Relaxed structures: PtAl

One point defect at a time was put into PtAl: H interstitial; N interstitial. The perfect cell has 32 atoms. Its lattice was held, and the atoms relaxed.

A neutral H interstitial in PtAl (P213), 32-atom cell, relaxed in PBE:
{"group": "R3", "cell": {"a": 13.906, "c": 8.515}, "sites": [["Al", "3a", 0, 0, 0.8498], ["Al", "9b", 0.001, 0.5011, 0.8416], ["Al", "9b", 0.0189, 0.3841, 0.3853], ["Al", "9b", 0.0216, 0.8815, 0.3789], ["Al", "9b", 0.0319, 0.8122, 0.7172], ["Al", "9b", 0.1878, 0.7192, 0.7171], ["H", "3a", 0, 0, 0.549], ["Pt", "3a", 0, 0, 0.1581], ["Pt", "9b", 0.0507, 0.6984, 0.9454], ["Pt", "9b", 0.052, 0.1978, 0.9461], ["Pt", "9b", 0.138, 0.0215, 0.6142], ["Pt", "9b", 0.1467, 0.4485, 0.9478], ["Pt", "9b", 0.1663, 0.3336, 0.4874]]}

A neutral N interstitial in PtAl (P213), 32-atom cell, relaxed in PBE:
33
Lattice="4.9163 4.9163 4.9163 -4.9163 4.9163 -4.9163 -4.9163 -4.9163 4.9163" pbc="T T T"
Al -4.191 1.714 -1.686
Pt -3.259 4.139 -1.705
Pt -1.691 1.636 -0.805
Pt -6.651 1.671 -0.78
Al -0.811 4.154 -0.799
Pt -1.751 6.613 -0.821
Pt -4.128 0.691 0.691
Al -3.17 3.202 0.712
Pt -4.184 5.632 0.726
Pt 0.745 0.753 0.769
Pt 0.597 5.763 0.751
Pt -5.459 2.93 1.647
Pt -5.706 -1.683 1.688
Al -6.642 0.705 1.655
Al -1.708 0.731 1.662
Pt -0.805 3.216 1.683
Al -1.76 5.68 1.686
Pt -0.805 8.133 1.678
Pt -3.254 -0.805 3.172
Al -4.117 1.614 3.237
Al 0.735 1.682 3.209
Pt -3.242 4.135 3.219
Pt 1.603 4.165 3.349
Al -0.802 -0.801 4.13
Pt -1.708 1.675 4.118
Al -5.679 4.099 4.129
Al -0.829 4.128 4.154
Al -3.445 -1.75 5.483
Al -3.263 3.214 5.662
Al 1.663 3.158 5.683
N -2.224 -0.842 6.487
Al -1.751 0.917 6.559
Al 0.722 1.619 8.084
